Relaxed structures: ZnO

In ZnO, one O atom in 18 was replaced by N, F or Cl. All runs used one cell of 36 atoms, in which the atoms and the lattice relaxed.

ZnO (P63mc), relaxed in LDA:
{"group": "P6_3mc", "cell": {"a": 3.187, "c": 5.152}, "sites": [["O", "2b", "1/3", "2/3", 0.6206], ["Zn", "2b", "1/3", "2/3", 0.9991]]}

N substituting for O in ZnO (P63mc), 1 in 18, spin-polarized, relaxed in LDA:
{"group": "R3m", "cell": {"a": 9.541, "c": 15.509}, "sites": [["N", "3a", 0, 0, 0.4039], ["O", "3a", 0, 0, 0.0698], ["O", "3a", 0, 0, 0.7373], ["O", "9b", 0.1094, 0.5547, 0.2385], ["O", "9b", 0.1105, 0.5553, 0.571], ["O", "9b", 0.1109, 0.2218, 0.2354], ["O", "18c", 0.0014, 0.3342, 0.4043], ["Zn", "3a", 0, 0, 0.2815], ["Zn", "3a", 0, 0, 0.6109], ["Zn", "3a", 0, 0, 0.9443], ["Zn", "9b", 0.1085, 0.217, 0.4451], ["Zn", "9b", 0.1108, 0.5554, 0.7771], ["Zn", "9b", 0.111, 0.2219, 0.7787], ["Zn", "18c", 0.001, 0.3323, 0.2784]]}

F substituting for O in ZnO (P63mc), 1 in 18, relaxed in LDA:
{"group": "R3m", "cell": {"a": 9.603, "c": 15.567}, "sites": [["F", "3a", 0, 0, 0.0708], ["O", "3a", 0, 0, 0.404], ["O", "3a", 0, 0, 0.7383], ["O", "9b", 0.1097, 0.5549, 0.5715], ["O", "9b", 0.1108, 0.2216, 0.2377], ["O", "9b", 0.1109, 0.2218, 0.5704], ["O", "18c", 0.0005, 0.3328, 0.7371], ["Zn", "3a", 0, 0, 0.2786], ["Zn", "3a", 0, 0, 0.612], ["Zn", "3a", 0, 0, 0.9328], ["Zn", "9b", 0.0915, 0.5458, 0.7819], ["Zn", "9b", 0.1109, 0.2219, 0.4448], ["Zn", "9b", 0.1111, 0.5556, 0.4448], ["Zn", "18c", 0.0005, 0.3325, 0.6116]]}

Cl substituting for O in ZnO (P63mc), 1 in 18, relaxed in LDA:
{"group": "R3m", "cell": {"a": 9.661, "c": 15.702}, "sites": [["Cl", "3a", 0, 0, 0.4013], ["O", "3a", 0, 0, 0.0719], ["O", "3a", 0, 0, 0.738], ["O", "9b", 0.1063, 0.5531, 0.9003], ["O", "9b", 0.1098, 0.5549, 0.2412], ["O", "9b", 0.1108, 0.5554, 0.5717], ["O", "18c", 0.0008, 0.3366, 0.4037], ["Zn", "3a", 0, 0, 0.2499], ["Zn", "3a", 0, 0, 0.6127], ["Zn", "3a", 0, 0, 0.9456], ["Zn", "9b", 0.0715, 0.5357, 0.1213], ["Zn", "9b", 0.1082, 0.5541, 0.7746], ["Zn", "9b", 0.1104, 0.2208, 0.7796], ["Zn", "18c", 0.0023, 0.3351, 0.9458]]}
